Relaxed structures from a DFT study of interstitial F in Ga2O3 (R-3c)

They can include metastable forms and reference structures, such as a clean host or a free molecule. Learned potentials proposed many of the starting structures, and made any amorphous part.

A periodic cell (FGa76O114, charge +2, atomic moments summing to 0.9 μB), relaxed in r2SCAN:
191
Lattice="7.4783 10.0743 4.4812 12.4638 -1.4392 -4.4812 -4.9855 11.5135 -4.4812" pbc="T T T"
O 8.234 8.511 -7.84
O 5.744 10.227 -7.843
O 8.439 11.545 -7.824
Ga 7.481 10.063 -7
Ga 7.476 7.181 -6.431
Ga 5.006 11.508 -6.411
Ga 9.999 11.479 -6.44
O 7.096 13.734 -6.088
O 9.191 15.696 -5.677
O 9.228 4.444 -5.579
O 6.49 5.752 -5.604
O 11.459 5.807 -5.628
O 4.216 7.061 -5.608
O 9.212 7.064 -5.604
O 6.713 8.72 -5.595
O 1.731 8.773 -5.614
O 11.714 8.779 -5.613
O 4.007 10.077 -5.606
O 9 10.062 -5.598
O 6.722 11.268 -5.554
O 1.753 11.399 -5.614
O 11.728 11.393 -5.606
O 4.314 13.141 -5.611
O 11.511 14.424 -5.561
O 9.302 13.04 -5.542
O 6.524 14.812 -5.465
Ga 12.427 4.386 -4.92
Ga 7.463 4.321 -4.789
Ga -0.004 8.648 -4.792
Ga 4.968 8.622 -4.778
Ga 9.985 8.629 -4.782
Ga 2.507 12.959 -4.791
Ga 12.483 12.953 -4.761
Ga 9.974 17.276 -4.781
Ga 7.61 12.684 -4.587
Ga 12.423 1.35 -4.29
Ga 4.976 5.758 -4.187
Ga 9.962 5.771 -4.198
Ga 7.46 9.953 -4.173
Ga -2.496 10.084 -4.191
Ga 2.499 10.088 -4.195
Ga 12.463 10.094 -4.204
Ga 12.464 18.716 -4.181
Ga 4.934 14.381 -4.098
Ga 9.984 14.376 -4.126
F 13.389 2.987 -3.506
O 8.47 0.023 -3.352
O 10.73 1.359 -3.366
O 8.176 3.011 -3.385
O 5.956 4.325 -3.359
O 11.036 4.293 -3.366
O 3.237 5.632 -3.361
O 8.243 5.612 -3.354
O 13.208 5.678 -3.427
O 0.753 7.335 -3.366
O 5.736 7.316 -3.356
O 10.731 7.325 -3.369
O -1.51 8.649 -3.374
O 3.47 8.642 -3.371
O 8.473 8.588 -3.35
O 13.46 8.671 -3.38
O 10.737 9.932 -3.361
O 0.762 9.958 -3.377
O 13.221 11.649 -3.362
O -1.737 11.658 -3.366
O 3.27 11.664 -3.386
O 5.998 12.945 -3.388
O 0.989 12.957 -3.368
O 8.235 14.216 -3.359
O -1.735 14.274 -3.351
O 3.22 14.272 -3.356
O 13.217 14.269 -3.357
O 5.731 15.959 -3.359
O 10.712 15.965 -3.375
O 15.71 15.965 -3.358
O 8.447 17.256 -3.397
O 13.439 17.274 -3.364
O 10.721 18.583 -3.368
O 5.733 9.923 -3.345
O 8.246 11.515 -3.269
O 10.958 12.937 -3.34
Ga 9.865 2.924 -2.635
Ga -2.498 7.213 -2.554
Ga 2.491 7.21 -2.553
Ga 12.456 7.31 -2.55
Ga 4.979 2.886 -2.536
Ga 7.469 7.176 -2.523
Ga 0.014 11.522 -2.547
Ga 4.993 11.503 -2.533
Ga 10.009 11.484 -2.496
Ga 14.954 11.519 -2.545
Ga 2.478 15.847 -2.517
Ga 7.475 15.826 -2.539
Ga 12.458 15.838 -2.536
Ga 9.978 20.157 -2.54
Ga 15.091 2.872 -2.444
Ga 2.496 4.318 -1.951
Ga 12.52 4.622 -2.005
Ga 14.96 8.641 -1.954
Ga 0.011 8.67 -1.975
Ga 17.442 12.955 -1.955
Ga 9.961 17.278 -1.951
Ga 4.989 0.009 -1.939
Ga 7.449 4.332 -1.943
Ga 4.983 8.63 -1.945
Ga 9.959 8.632 -1.932
Ga 2.492 12.956 -1.947
Ga 7.483 12.959 -1.861
Ga 12.468 12.962 -1.939
Ga 0.028 17.306 -1.942
Ga 4.981 17.285 -1.932
O 4.233 1.58 -1.113
O 1.497 2.871 -1.127
O 6.507 2.881 -1.121
O -0.743 4.193 -1.105
O 4.226 4.19 -1.116
O 9.225 4.186 -1.145
O 1.726 5.885 -1.122
O 6.717 5.888 -1.11
O 16.688 5.896 -1.123
O 11.666 6.001 -1.117
O 3.998 7.19 -1.123
O 8.978 7.198 -1.111
O 13.966 7.193 -1.147
O 1.739 8.512 -1.134
O 6.719 8.502 -1.117
O 11.707 8.544 -1.123
O 16.682 8.501 -1.12
O 4.231 10.208 -1.127
O 9.225 10.194 -1.094
O 14.202 10.206 -1.121
O 1.521 11.519 -1.133
O 6.49 11.516 -1.113
O 11.487 11.526 -1.106
O 16.471 11.521 -1.117
O 4.238 12.834 -1.138
O 9.221 12.822 -1.105
O 14.199 12.822 -1.128
O 1.743 14.53 -1.117
O 6.71 14.532 -1.12
O 11.701 14.527 -1.123
O 4.005 15.841 -1.119
O 8.983 15.828 -1.137
O 6.724 17.145 -1.129
O 1.746 17.153 -1.114
O 4.225 18.851 -1.116
O 6.495 20.164 -1.122
Ga 2.498 1.444 -0.301
Ga 4.982 5.754 -0.291
Ga 9.943 5.773 -0.274
Ga 2.498 10.082 -0.309
Ga 7.478 10.067 -0.296
Ga 12.465 10.091 -0.284
Ga 17.412 10.059 -0.302
Ga 4.972 14.401 -0.29
Ga 9.974 14.399 -0.291
Ga 2.491 18.726 -0.29
Ga 4.993 2.879 0.294
Ga 2.518 7.21 0.273
Ga 7.472 7.206 0.305
Ga 12.458 7.223 0.305
Ga 4.979 11.518 0.294
Ga 9.976 11.511 0.315
Ga 14.932 11.501 0.274
Ga 2.49 15.84 0.302
Ga 7.476 15.847 0.285
O 5.733 4.453 1.129
O 3.468 5.764 1.124
O 8.453 5.757 1.122
O 5.736 7.073 1.122
O 10.722 7.072 1.129
O 3.249 8.775 1.112
O 8.231 8.769 1.128
O 13.227 8.776 1.119
O 5.964 10.081 1.116
O 10.955 10.08 1.134
O 3.252 11.393 1.12
O 8.23 11.383 1.116
O 13.213 11.391 1.123
O 5.739 13.094 1.117
O 10.719 13.088 1.13
O 3.475 14.401 1.122
O 8.452 14.404 1.116
O 5.746 15.709 1.131
Ga 4.985 8.648 1.942
Ga 9.969 8.643 1.95
Ga 7.481 12.954 1.897
Ga 7.473 10.067 2.524
O 6.685 11.639 3.335
O 6.488 8.643 3.364
O 9.203 9.959 3.367

A periodic cell (FGa32O48, charge +3), relaxed in r2SCAN:
81
Lattice="-4.9855 -8.6352 0 -9.971 0 0 -4.9855 -2.8784 -8.9624" pbc="T T T"
Ga -14.932 -8.629 -8.667
Ga -9.957 -8.573 -8.672
Ga -12.379 -4.338 -8.671
Ga -7.504 -4.348 -8.689
O -13.992 -10.1 -7.88
O -11.689 -8.779 -7.855
O -16.669 -8.726 -7.862
O -14.161 -7.066 -7.855
O -6.459 -5.737 -7.855
O -11.688 -2.732 -7.871
O -6.771 -2.738 -7.89
O -8.961 -10.007 -7.801
O -9.18 -7.051 -7.833
O -11.446 -5.772 -7.831
O -14.126 -4.47 -7.818
O -9.201 -4.456 -7.847
Ga -4.97 -2.869 -7.829
Ga -12.432 -7.208 -7.019
Ga -7.444 -7.164 -7.015
Ga -9.975 -2.91 -7.012
Ga -12.596 -10.075 -6.518
Ga -17.34 -9.986 -6.497
Ga -14.889 -5.791 -6.483
Ga -9.941 -5.779 -6.414
O -5.982 -4.145 -5.747
O -15.672 -10.183 -5.611
O -13.198 -8.502 -5.615
O -8.216 -8.528 -5.602
O -15.909 -7.153 -5.604
O -10.924 -7.235 -5.593
O -13.198 -5.873 -5.604
O -8.207 -5.894 -5.585
O -10.679 -4.218 -5.587
F -13.027 -2.896 -5.598
O -8.482 -2.878 -5.601
O -5.23 -2.849 -5.633
O -10.98 -10.245 -5.455
Ga -14.93 -8.614 -4.799
Ga -9.901 -8.585 -4.717
Ga -12.34 -4.423 -4.706
Ga -7.607 -4.314 -4.689
Ga -12.437 -7.232 -4.185
Ga -7.437 -7.18 -4.18
Ga -9.972 -2.846 -4.184
Ga -4.959 -2.895 -3.499
O -6.462 -8.626 -3.373
O -14.168 -7.334 -3.367
O -3.964 -4.383 -3.397
O -9.194 -1.297 -3.358
O -4.161 -1.289 -3.39
O -11.444 -8.653 -3.345
O -9.17 -7.325 -3.348
O -11.685 -5.665 -3.337
O -6.695 -5.611 -3.344
O -9.002 -4.293 -3.322
O -11.681 -3.022 -3.32
O -6.754 -3.02 -3.318
Ga -9.945 -5.765 -2.531
Ga -4.964 -5.811 -2.519
Ga -7.494 -1.416 -2.512
Ga -2.416 -1.42 -2.527
Ga -14.929 -8.636 -2.017
Ga -9.946 -8.605 -1.909
Ga -12.412 -4.336 -1.901
Ga -7.478 -4.324 -1.894
O -5.699 -4.427 -1.153
O -3.26 -2.757 -1.17
O -5.922 -1.46 -1.156
O -13.242 -8.753 -1.056
O -8.205 -8.786 -1.146
O -10.7 -7.055 -1.126
O -5.696 -7.105 -1.075
O -13.435 -5.754 -1.118
O -8.445 -5.758 -1.121
O -10.696 -4.463 -1.112
O -8.2 -2.732 -1.104
O -10.895 -1.41 -1.07
Ga -7.483 -7.194 -0.353
Ga -12.413 -7.169 -0.332
Ga -9.937 -2.914 -0.328
Ga -4.959 -2.88 -0.244

A periodic cell (FGa76O114, charge +3), relaxed in r2SCAN:
191
Lattice="7.4783 10.0743 4.4812 12.4638 -1.4392 -4.4812 -4.9855 11.5135 -4.4812" pbc="T T T"
O 5.659 10.197 -7.89
O 8.287 8.487 -7.821
Ga 7.464 10.089 -7.827
O 8.457 11.588 -7.807
Ga 7.511 7.152 -6.493
Ga 4.814 11.516 -6.522
Ga 10.073 11.602 -6.498
O 6.457 8.805 -5.717
O 9.205 4.463 -5.606
O 6.505 5.8 -5.598
O 11.467 5.769 -5.594
O 4.216 7.071 -5.594
O 9.196 7.103 -5.601
O 1.721 8.754 -5.602
O 11.743 8.752 -5.595
O 3.947 10.073 -5.602
O 7.207 10.093 -5.621
F 9.388 10.069 -5.592
O 1.718 11.392 -5.605
O 11.739 11.399 -5.603
O 9.197 13.04 -5.6
O 4.215 13.074 -5.606
O 6.503 14.347 -5.602
O 11.471 14.382 -5.604
O 9.202 15.678 -5.594
O 6.445 11.337 -5.473
Ga 7.468 4.324 -4.774
Ga 12.462 4.338 -4.782
Ga -0.003 8.621 -4.785
Ga 2.478 12.959 -4.769
Ga 12.48 12.963 -4.769
Ga 9.949 17.255 -4.784
Ga 10.083 8.534 -4.7
Ga 4.818 8.633 -4.682
Ga 7.518 13.011 -4.7
Ga 12.438 1.509 -4.207
Ga 9.966 5.714 -4.18
Ga 4.982 5.764 -4.178
Ga -2.425 10.068 -4.208
Ga 2.441 10.105 -4.187
Ga 12.477 10.083 -4.181
Ga 4.982 14.382 -4.185
Ga 9.994 14.4 -4.178
Ga 12.4 18.66 -4.217
Ga 7.473 10.057 -3.473
O 8.404 -0.027 -3.399
O 10.707 1.284 -3.366
O 8.227 3 -3.364
O 13.219 3.022 -3.358
O 5.969 4.33 -3.364
O 10.951 4.291 -3.361
O 3.247 5.638 -3.357
O 8.236 5.61 -3.359
O 13.215 5.618 -3.357
O 0.749 7.327 -3.356
O 5.728 7.348 -3.354
O -1.508 8.631 -3.359
O 8.464 8.561 -3.393
O 13.438 8.631 -3.355
O 0.73 9.949 -3.369
O -1.732 11.676 -3.385
O 3.23 11.651 -3.357
O 8.29 11.66 -3.381
O 13.216 11.652 -3.354
O 5.988 12.943 -3.354
O 0.974 12.963 -3.36
O 10.963 12.96 -3.36
O -1.741 14.299 -3.385
O 3.252 14.256 -3.359
O 13.229 14.275 -3.357
O 5.744 15.945 -3.361
O 10.736 15.968 -3.363
O 15.73 15.969 -3.379
O 8.454 17.259 -3.362
O 13.461 17.281 -3.365
O 10.7 18.569 -3.365
O 10.724 7.283 -3.332
O 3.426 8.665 -3.323
O 10.739 9.912 -3.329
O 5.672 9.951 -3.311
O 8.255 14.256 -3.336
Ga 4.985 2.892 -2.544
Ga 9.959 2.866 -2.539
Ga 14.95 2.913 -2.537
Ga 7.457 7.129 -2.508
Ga -2.476 7.189 -2.539
Ga 2.475 7.187 -2.521
Ga 12.48 7.18 -2.523
Ga 0.007 11.515 -2.531
Ga 10.043 11.52 -2.511
Ga 14.95 11.515 -2.542
Ga 4.932 11.56 -2.499
Ga 2.499 15.825 -2.539
Ga 7.472 15.836 -2.526
Ga 12.466 15.836 -2.531
Ga 9.914 20.117 -2.536
Ga 4.979 0.01 -1.955
Ga 0.015 8.629 -1.95
Ga 14.94 8.636 -1.951
Ga 17.441 12.964 -1.951
Ga -0.006 17.26 -1.953
Ga 2.495 4.325 -1.948
Ga 7.484 4.297 -1.941
Ga 12.448 4.308 -1.946
Ga 4.955 8.629 -1.876
Ga 9.999 8.607 -1.888
Ga 2.476 12.963 -1.939
Ga 7.486 12.986 -1.884
Ga 12.475 12.967 -1.939
Ga 4.986 17.264 -1.949
Ga 9.956 17.255 -1.95
O 6.735 8.533 -1.153
O 9.176 10.187 -1.17
O 6.526 11.494 -1.157
O 4.237 1.581 -1.136
O 1.498 2.886 -1.124
O 6.493 2.88 -1.121
O -0.763 4.192 -1.123
O 4.229 4.191 -1.123
O 9.223 4.171 -1.122
O 1.732 5.886 -1.119
O 6.721 5.881 -1.114
O 11.703 5.871 -1.117
O 16.689 5.879 -1.126
O 3.999 7.187 -1.109
O 8.981 7.185 -1.113
O 13.972 7.188 -1.12
O 1.738 8.502 -1.115
O 11.717 8.492 -1.103
O 16.684 8.49 -1.145
O 4.226 10.218 -1.094
O 14.193 10.209 -1.125
O 1.514 11.518 -1.118
O 11.484 11.514 -1.111
O 16.456 11.529 -1.13
O 4.23 12.829 -1.112
O 9.227 12.815 -1.113
O 14.201 12.834 -1.121
O 1.743 14.531 -1.117
O 6.713 14.53 -1.106
O 11.718 14.534 -1.117
O 4.003 15.837 -1.117
O 8.986 15.822 -1.119
O 1.726 17.13 -1.13
O 6.715 17.136 -1.12
O 4.236 18.85 -1.125
O 6.489 20.152 -1.13
Ga 17.407 10.083 -0.364
Ga 2.522 1.471 -0.348
Ga 9.97 5.738 -0.289
Ga 4.98 5.75 -0.29
Ga 2.479 10.076 -0.287
Ga 7.478 10.075 -0.253
Ga 12.467 10.069 -0.293
Ga 4.978 14.403 -0.286
Ga 9.981 14.4 -0.289
Ga 2.498 18.67 -0.349
Ga 5 2.895 0.287
Ga 2.483 7.198 0.3
Ga 7.483 7.183 0.303
Ga 12.457 7.18 0.299
Ga 4.969 11.517 0.309
Ga 9.978 11.528 0.302
Ga 14.925 11.526 0.284
Ga 2.499 15.823 0.294
Ga 7.482 15.834 0.3
O 5.745 4.458 1.12
O 3.477 5.77 1.124
O 8.461 5.751 1.124
O 5.75 7.085 1.124
O 10.721 7.054 1.117
O 3.239 8.765 1.114
O 8.237 8.762 1.123
O 13.188 8.761 1.122
O 5.964 10.073 1.121
O 10.92 10.073 1.122
O 3.242 11.387 1.127
O 8.236 11.387 1.12
O 13.199 11.386 1.113
O 5.75 13.067 1.128
O 10.725 13.092 1.122
O 3.479 14.392 1.121
O 8.462 14.394 1.117
O 5.746 15.695 1.127
Ga 4.964 8.636 1.934
Ga 9.975 8.617 1.94
Ga 7.485 12.966 1.941
Ga 7.477 10.073 2.48
O 6.529 8.662 3.413
O 9.163 9.967 3.424
O 6.732 11.605 3.408

A periodic cell (FGa76O114, charge +2, atomic moments summing to 0.9 μB), relaxed in r2SCAN:
191
Lattice="7.4783 10.0743 4.4812 12.4638 -1.4392 -4.4812 -4.9855 11.5135 -4.4812" pbc="T T T"
O 8.234 8.511 -7.835
O 5.739 10.202 -7.847
O 8.46 11.525 -7.828
Ga 7.477 10.071 -7.022
Ga 7.474 7.2 -6.42
Ga 4.967 11.502 -6.443
Ga 9.982 11.514 -6.438
O 11.631 14.313 -5.695
O 9.26 15.729 -5.666
O 9.217 4.452 -5.593
O 6.483 5.739 -5.613
O 11.476 5.766 -5.592
O 4.219 7.046 -5.618
O 9.204 7.07 -5.59
O 1.718 8.778 -5.602
O 6.721 8.763 -5.6
O 11.702 8.78 -5.59
O 3.999 10.062 -5.611
O 8.989 10.097 -5.585
O 1.739 11.39 -5.611
O 6.709 11.36 -5.612
O 11.717 11.395 -5.598
O 4.247 13.077 -5.602
O 9.241 13.119 -5.595
O 6.521 14.387 -5.595
Ga 7.466 12.9 -4.857
Ga 12.633 12.885 -4.851
Ga 7.494 4.328 -4.761
Ga 12.452 4.321 -4.792
Ga 4.982 8.626 -4.784
Ga 9.961 8.638 -4.776
Ga 2.5 12.956 -4.797
Ga 9.976 17.326 -4.8
Ga -0.008 8.669 -4.745
Ga 10.213 14.49 -4.536
Ga 12.445 1.421 -4.204
Ga 4.979 5.757 -4.191
Ga 9.971 5.756 -4.179
Ga -2.497 10.087 -4.178
Ga 2.491 10.07 -4.199
Ga 7.474 10.073 -4.186
Ga 12.453 10.063 -4.18
Ga 4.994 14.393 -4.187
Ga 12.468 18.708 -4.19
F 10.983 12.813 -3.458
O 10.805 15.993 -3.46
O 8.455 -0.006 -3.365
O 10.723 1.305 -3.358
O 8.233 3.007 -3.356
O 13.193 3 -3.382
O 5.954 4.314 -3.384
O 10.952 4.314 -3.357
O 3.241 5.622 -3.38
O 8.232 5.628 -3.361
O 13.218 5.622 -3.363
O 5.737 7.325 -3.373
O 10.724 7.328 -3.358
O 3.473 8.632 -3.374
O 8.455 8.647 -3.352
O 13.438 8.635 -3.362
O 5.744 9.943 -3.365
O 0.761 9.953 -3.356
O 10.713 9.956 -3.352
O 3.252 11.637 -3.378
O 13.221 11.649 -3.361
O -1.734 11.656 -3.354
O 8.228 11.71 -3.357
O 0.99 12.956 -3.364
O 13.193 14.214 -3.378
O -1.725 14.255 -3.383
O 3.264 14.253 -3.379
O 7.976 14.425 -3.405
O 13.447 17.269 -3.362
O 10.721 18.577 -3.367
O 0.746 7.346 -3.334
O -1.52 8.657 -3.338
O 5.985 12.945 -3.349
O 5.715 15.976 -3.341
O 15.709 15.968 -3.349
O 8.458 17.267 -3.348
O 9.254 14.304 -2.941
Ga 14.943 2.882 -2.724
Ga 2.513 15.82 -2.555
Ga 4.983 2.879 -2.547
Ga 9.967 2.875 -2.539
Ga -2.496 7.21 -2.521
Ga 2.493 7.199 -2.54
Ga 7.47 7.196 -2.543
Ga 12.462 7.193 -2.539
Ga 0.009 11.517 -2.538
Ga 4.964 11.486 -2.542
Ga 14.978 11.501 -2.535
Ga 12.485 15.824 -2.537
Ga 9.961 20.152 -2.542
Ga 9.894 11.423 -2.448
Ga 7.369 16.008 -2.388
Ga 2.489 4.316 -1.955
Ga 12.456 4.324 -1.961
Ga 4.978 8.628 -1.951
Ga 14.949 8.644 -1.951
Ga 2.532 12.923 -1.979
Ga 0.054 17.293 -1.999
Ga 4.988 0.003 -1.948
Ga 7.49 4.315 -1.948
Ga -0.007 8.647 -1.928
Ga 9.969 8.601 -1.943
Ga 12.546 12.936 -1.886
Ga 17.444 12.956 -1.933
Ga 4.923 17.308 -1.935
Ga 9.962 17.296 -1.939
Ga 7.358 12.89 -1.842
O 11.457 11.536 -1.157
O 11.658 14.483 -1.193
O 4.23 1.572 -1.133
O 1.511 2.877 -1.123
O 6.502 2.876 -1.139
O -0.76 4.184 -1.124
O 4.227 4.184 -1.135
O 9.229 4.182 -1.118
O 1.732 5.882 -1.124
O 6.725 5.881 -1.138
O 11.715 5.882 -1.112
O 16.7 5.876 -1.145
O 3.998 7.191 -1.135
O 8.986 7.183 -1.119
O 13.963 7.212 -1.122
O 1.731 8.507 -1.119
O 6.714 8.49 -1.124
O 11.701 8.506 -1.121
O 16.68 8.497 -1.119
O 4.215 10.194 -1.128
O 9.202 10.174 -1.094
O 14.189 10.214 -1.131
O 6.467 11.446 -1.099
O 1.514 11.525 -1.12
O 16.472 11.506 -1.12
O 4.254 12.815 -1.127
O 9.154 12.803 -1.117
O 14.242 12.823 -1.109
O 1.835 14.507 -1.148
O 6.718 14.529 -1.092
O 4.01 15.84 -1.111
O 8.949 15.903 -1.064
O 1.751 17.134 -1.117
O 6.65 17.188 -1.055
O 4.211 18.865 -1.111
O 6.49 20.164 -1.115
Ga 2.494 1.437 -0.307
Ga 4.992 5.755 -0.332
Ga 9.973 5.755 -0.289
Ga 7.464 10.032 -0.259
Ga 2.484 10.075 -0.3
Ga 12.455 10.076 -0.302
Ga 17.442 10.062 -0.3
Ga 4.971 14.397 -0.276
Ga 9.939 14.406 -0.304
Ga 2.485 18.718 -0.286
Ga 5.009 2.874 0.271
Ga 2.487 7.21 0.279
Ga 7.476 7.188 0.284
Ga 12.458 7.205 0.296
Ga 4.973 11.503 0.303
Ga 9.959 11.509 0.342
Ga 14.962 11.508 0.301
Ga 2.512 15.849 0.301
Ga 7.47 15.846 0.375
O 5.768 4.447 1.091
O 3.489 5.761 1.089
O 8.452 5.762 1.119
O 5.739 7.071 1.102
O 10.724 7.07 1.13
O 3.24 8.767 1.119
O 8.227 8.755 1.128
O 13.215 8.771 1.116
O 5.958 10.068 1.13
O 10.951 10.076 1.113
O 3.243 11.379 1.116
O 8.22 11.379 1.124
O 13.21 11.387 1.096
O 5.735 13.077 1.117
O 10.72 13.088 1.101
O 3.469 14.395 1.125
O 8.453 14.384 1.123
O 5.731 15.706 1.144
Ga 4.975 8.637 1.942
Ga 9.968 8.643 1.951
Ga 7.465 12.946 1.952
Ga 7.47 10.065 2.549
O 6.488 8.632 3.365
O 9.21 9.951 3.361
O 6.716 11.637 3.363

A periodic cell (FGa32O48, charge +3), relaxed in HSE06:
81
Lattice="-4.9855 -8.6352 0 -9.971 0 0 -4.9855 -2.8784 -8.9624" pbc="T T T"
Ga -9.94 -8.685 -8.873
Ga -14.912 -8.668 -8.605
Ga -12.471 -4.355 -8.621
Ga -7.443 -4.396 -8.612
O -11.444 -5.78 -7.883
O -9.207 -4.478 -7.861
O -11.679 -2.781 -7.851
O -6.72 -2.796 -7.854
O -13.938 -10.141 -7.843
O -16.662 -8.829 -7.833
O -11.564 -8.787 -7.762
O -9.22 -7.229 -7.756
O -14.172 -7.098 -7.846
O -6.452 -5.807 -7.834
O -14.19 -4.492 -7.847
O -9.059 -10.034 -7.738
Ga -12.448 -7.204 -7.081
Ga -7.415 -7.243 -7.064
Ga -4.989 -2.957 -7.058
Ga -9.952 -2.924 -6.965
Ga -17.368 -10.156 -6.397
Ga -12.506 -10.152 -6.395
Ga -14.938 -5.806 -6.419
Ga -9.949 -5.73 -6.419
Ga -9.962 -8.685 -6.124
O -10.954 -7.19 -5.686
O -10.749 -10.267 -5.609
O -15.659 -10.248 -5.581
O -8.194 -8.584 -5.615
O -13.19 -8.54 -5.62
O -15.916 -7.254 -5.617
O -8.219 -5.951 -5.625
O -13.191 -5.891 -5.639
O -10.713 -4.21 -5.598
O -5.748 -4.245 -5.619
O -8.446 -2.952 -5.581
O -13.434 -2.92 -5.622
Ga -14.909 -8.668 -4.783
Ga -7.476 -4.399 -4.774
Ga -12.441 -4.316 -4.768
Ga -7.458 -7.285 -4.274
Ga -12.474 -7.125 -4.3
Ga -5.001 -2.988 -4.271
Ga -9.924 -2.914 -4.155
O -9.405 -7.189 -3.48
O -6.506 -8.677 -3.377
O -10.072 -8.432 -3.371
O -14.17 -7.37 -3.395
O -6.753 -5.708 -3.389
O -11.718 -5.622 -3.368
O -4.004 -4.38 -3.39
O -6.684 -3.027 -3.368
O -11.502 -8.415 -3.258
O -8.966 -4.362 -3.334
O -11.645 -3.055 -3.335
F -4.011 -1.736 -3.262
O -9.152 -1.33 -3.344
Ga -4.993 -5.815 -2.659
Ga -10.042 -5.667 -2.451
Ga -7.473 -1.551 -2.473
Ga -2.315 -1.509 -2.466
Ga -14.882 -8.661 -1.951
Ga -12.498 -4.351 -1.95
Ga -7.469 -4.396 -1.943
Ga -9.928 -8.677 -1.352
O -5.725 -7.117 -1.159
O -5.714 -4.493 -1.165
O -13.174 -8.793 -1.086
O -8.153 -8.812 -1.137
O -10.699 -7.066 -1.057
O -13.416 -5.827 -1.141
O -8.422 -5.817 -1.078
O -10.74 -4.482 -1.089
O -8.2 -2.808 -1.113
O -10.891 -1.463 -1.105
O -5.95 -1.514 -1.133
O -3.22 -2.823 -1.033
Ga -12.445 -7.208 -0.267
Ga -7.412 -7.241 -0.272
Ga -4.976 -2.963 -0.285
Ga -9.938 -2.924 -0.303

A periodic cell (FGa32O48, charge +2, net moment 1 μB), relaxed in HSE06:
81
Lattice="-4.9855 -8.6352 0 -9.971 0 0 -4.9855 -2.8784 -8.9624" pbc="T T T"
Ga -7.485 -4.416 -8.691
Ga -12.443 -4.279 -8.689
Ga -9.93 -8.659 -8.627
Ga -14.983 -8.63 -8.605
O -13.922 -10.062 -7.903
O -16.694 -8.759 -7.866
O -11.679 -8.793 -7.861
O -14.19 -7.057 -7.869
O -9.213 -7.063 -7.882
O -11.473 -5.755 -7.911
O -6.473 -5.787 -7.872
O -14.172 -4.441 -7.858
O -11.665 -2.723 -7.886
O -8.95 -10.087 -7.841
O -9.206 -4.457 -7.843
O -6.695 -2.866 -7.774
Ga -12.445 -7.18 -7.07
Ga -7.479 -7.193 -7.074
Ga -9.948 -2.863 -7.059
Ga -4.934 -2.894 -7.018
Ga -9.971 -5.742 -6.466
Ga -17.434 -10.076 -6.446
Ga -12.438 -10.019 -6.384
Ga -14.942 -5.757 -6.439
O -10.941 -7.178 -5.651
O -15.699 -10.181 -5.636
O -10.708 -10.198 -5.619
O -13.223 -8.476 -5.629
O -8.25 -8.501 -5.648
O -15.941 -7.2 -5.637
O -13.204 -5.87 -5.647
O -8.211 -5.874 -5.622
O -10.701 -4.176 -5.614
O -5.726 -4.196 -5.601
O -13.427 -2.867 -5.615
O -8.472 -2.819 -5.645
Ga -7.497 -4.249 -4.956
Ga -14.957 -8.614 -4.797
Ga -9.987 -8.624 -4.813
Ga -12.45 -4.301 -4.821
Ga -7.505 -7.271 -4.31
Ga -12.479 -7.163 -4.257
Ga -9.958 -2.842 -4.215
Ga -4.936 -2.849 -4.197
F -6.54 -5.641 -3.523
O -6.713 -2.914 -3.455
O -6.494 -8.588 -3.375
O -11.443 -8.548 -3.407
O -14.184 -7.288 -3.381
O -9.188 -7.259 -3.396
O -11.742 -5.592 -3.422
O -8.881 -4.318 -3.401
O -3.981 -4.29 -3.379
O -11.669 -2.981 -3.378
O -9.191 -1.268 -3.399
O -4.199 -1.262 -3.387
Ga -10.053 -5.699 -2.695
Ga -2.46 -1.417 -2.556
Ga -7.445 -1.282 -2.581
Ga -4.831 -5.743 -2.468
Ga -14.916 -8.634 -1.969
Ga -9.902 -8.609 -1.952
Ga -12.42 -4.266 -1.967
Ga -7.391 -3.964 -2.049
O -7.841 -6.36 -1.59
O -13.164 -8.698 -1.164
O -10.61 -6.989 -1.16
O -10.664 -4.438 -1.183
O -5.749 -4.433 -1.235
O -5.935 -1.412 -1.171
O -8.199 -8.858 -1.101
O -5.625 -7.091 -1.073
O -13.381 -5.714 -1.116
O -3.239 -2.77 -1.133
O -8.24 -2.604 -1.149
O -10.922 -1.427 -1.146
O -8.371 -5.313 -1.016
Ga -12.403 -7.171 -0.332
Ga -9.953 -2.85 -0.315
Ga -4.984 -2.876 -0.338
Ga -7.307 -7.457 -0.129
